Crystal record: W4CuAl3 (P3m1)

This crystal was built from Ti4CuAl3 (P3m1; itself made from Ti by substitution) by replacing Ti by W.

Method
r2SCAN: meta-GGA DFT (our DFT code), gave the structure
HSE06: hybrid DFT (our DFT code), relaxed for itself
HISS+SOC: hybrid DFT (our DFT code), at the r2SCAN geometry
SevenNet-l3i5: machine-learned potential, relaxed for itself

Computing times, on virtual CPUs of a shared AMD EPYC server
Method | k-points | One run
r2SCAN (our DFT code) | 16×16×2 | 74 s on 1 CPU
r2SCAN (VASP) | 16×16×2 | not given
MN12-L (VASP) | 16×16×2 | not given
r2SCAN+SOC (our DFT code) | 16×16×2 | 2.3 min on 1 CPU
HISS+SOC (our DFT code) | 13×13×2 | 2.2 min on 16 CPUs
HSE06 (our DFT code) | 13×13×2 | 46 s on 6 CPUs
SevenNet-l3i5 | n/a | under 1 s on 1 CPU
One run is the wall time to compute the 8-atom cell from scratch, at fixed geometry with those k-points, plus any analysis of its bands, orbitals and charges, which differs between methods.

A machine-learned potential finds that this structure, once disturbed, distorts and gains at least 134 meV per atom. HSE06 tends to make a metal's bands too wide and its moments too large, so a GGA is often nearer to measurement. HISS+SOC tends to make a metal's bands too wide and its moments too large, so a GGA is often nearer to measurement. HISS is a doubly range-separated hybrid on PBE, with exact exchange only at middle range. The density of states is a broadened average over interpolated bands, and can be 20% or more from the value at the Fermi level itself.

Structure
The crystal is trigonal (P3m1). Its primitive cell in fractional coordinates:
a, b, c = 2.793, 2.793, 18.027 Å; α, β, γ = 90°, 90°, 120°
Al 0.3333 0.6667 0.0593
Al 0.3333 0.6667 0.3066
Al 0.6667 0.3333 0.9324
W 0.6667 0.3333 0.1816
W 0.6667 0.3333 0.4314
W 0.3333 0.6667 0.5655
W 0.6667 0.3333 0.7008
Cu 0.3333 0.6667 0.8225

Properties
Property | r2SCAN | HSE06 | HISS+SOC | SevenNet-l3i5
Formation energy (eV/atom) | 0.199 | 0.238 | n/a | 0.131
Volume per atom (Å³) | 15.22 | 15.25 | n/a | 15.67
Density of states at E_F (states/eV per atom) | 0.54 | 0.45 | 0.34 | n/a

It has no band gap in r2SCAN, and the states at the Fermi level are mainly W d. It has none in HISS+SOC or HSE06 either. The force field EAM disagrees on the volume per atom, giving 16.83 Å³.

Stability
At 0 K, SevenNet-l3i5 finds it unstable, with imaginary vibration at the zone centre (down to 53i cm⁻¹). In r2SCAN it is unstable against its elements.